Relaxed structures: La2Pd2Si

In La2Pd2Si, every La atom was replaced by Ca or Lu. Each began in the structure of La2Pd2Si, and the atoms and the lattice relaxed within its symmetry.

La2Pd2Si (Immm), relaxed in PBEsol:
{"group": "Immm", "cell": {"a": 4.449, "b": 5.581, "c": 8.663}, "sites": [["La", "4i", 0, 0, 0.3007], ["Pd", "4g", 0, 0.2536, 0], ["Si", "2b", 0, 0.5, 0.5]]}

La2Pd2Si (Immm), relaxed in r2SCAN+SOC:
{"group": "Immm", "cell": {"a": 4.524, "b": 5.672, "c": 8.692}, "sites": [["La", "4i", 0, 0, 0.3006], ["Pd", "4g", 0, 0.254, 0], ["Si", "2b", 0, 0.5, 0.5]]}

Ca2Pd2Si (Immm), relaxed in PBEsol:
{"group": "Immm", "cell": {"a": 4.079, "b": 5.544, "c": 8.966}, "sites": [["Ca", "4i", 0, 0, 0.3036], ["Pd", "4g", 0, 0.2479, 0], ["Si", "2b", 0, 0.5, 0.5]]}

Ca2Pd2Si (Immm), relaxed in r2SCAN+SOC:
{"group": "Immm", "cell": {"a": 4.114, "b": 5.597, "c": 9.007}, "sites": [["Ca", "4i", 0, 0, 0.3042], ["Pd", "4g", 0, 0.2464, 0], ["Si", "2b", 0, 0.5, 0.5]]}

Lu2Pd2Si (Immm), relaxed in PBEsol:
{"group": "Immm", "cell": {"a": 4.168, "b": 5.401, "c": 8.316}, "sites": [["Lu", "4i", 0, 0, 0.3026], ["Pd", "4g", 0, 0.2551, 0], ["Si", "2b", 0, 0.5, 0.5]]}

Lu2Pd2Si (Immm), relaxed in r2SCAN+SOC:
{"group": "Immm", "cell": {"a": 4.211, "b": 5.447, "c": 8.298}, "sites": [["Lu", "4i", 0, 0, 0.3025], ["Pd", "4g", 0, 0.2554, 0], ["Si", "2b", 0, 0.5, 0.5]]}

Ca2Pd2Si (Immm), held on the lattice of La2Pd2Si, relaxed in r2SCAN:
{"group": "Immm", "cell": {"a": 4.528, "b": 5.675, "c": 8.683}, "sites": [["Ca", "4i", 0, 0, 0.3025], ["Pd", "4g", 0, 0.2437, 0], ["Si", "2b", 0, 0.5, 0.5]]}

Ca2Pd2Si (Immm), held on the lattice of La2Pd2Si, relaxed in PBEsol:
{"group": "Immm", "cell": {"a": 4.449, "b": 5.581, "c": 8.663}, "sites": [["Ca", "4i", 0, 0, 0.3031], ["Pd", "4g", 0, 0.2453, 0], ["Si", "2b", 0, 0.5, 0.5]]}

Ca2Pd2Si (Immm), held on the lattice of La2Pd2Si, relaxed in r2SCAN+SOC:
{"group": "Immm", "cell": {"a": 4.524, "b": 5.672, "c": 8.693}, "sites": [["Ca", "4i", 0, 0, 0.3027], ["Pd", "4g", 0, 0.2436, 0], ["Si", "2b", 0, 0.5, 0.5]]}
